Crystal record: Cu2PI (P3m1)

This crystal was built from Zn2AsI (P3m1; itself made from ZnTe by substitution) by replacing As by P, then replacing Zn by Cu.

VASP relaxed the cell in PBE+D3(BJ), with PBE PAW potentials (P, Cu, I), a 500 eV cutoff, Gaussian smearing of 0.1 eV. A copy was also relaxed with PBEsol+D3(BJ) (GPAW).

Computing times, on virtual CPUs of a shared server
Method | k-points | One run
PBE+D3(BJ) (VASP) | 12×12×6 | not given
PBEsol+D3(BJ) (GPAW) | 12×12×6 | 68 s on 2 CPUs
One run is the wall time to compute the 4-atom cell from scratch, at fixed geometry with those k-points, plus any analysis of its bands, orbitals and charges, which differs between methods.

The density of states is a broadened average over interpolated bands, and can be 20% or more from the value at the Fermi level itself. The formation energy's elemental references include the I2 molecule and orthorhombic P. The Fermi velocity is from interpolated bands, which at times puts it 10 to 20% too low.

The crystal is trigonal (P3m1). Its primitive cell in POSCAR format:
Cu2PI
1.0
3.7585 0 0
-1.8792 3.2549 0
0 0 6.9606
Cu P I
2 1 1
Direct
0.3333 0.6667 0.0569
0.6667 0.3333 0.4722
0.3333 0.6667 0.3673
0.6667 0.3333 0.8536

Method | Formation energy (eV/atom) | Volume per atom (Å³) | Density of states at E_F (states/eV per atom) | Mean Fermi velocity (10⁵ m/s)
PBE+D3(BJ) | 0.118 | 21.29 | 0.63 | 4.5
PBEsol+D3(BJ) | 0.112 | 20.47 | 0.59 | 4.7

It has no band gap in PBE+D3(BJ), and the states at the Fermi level are mainly Cu d and P p.

In PBE+D3(BJ) it is unstable against its elements.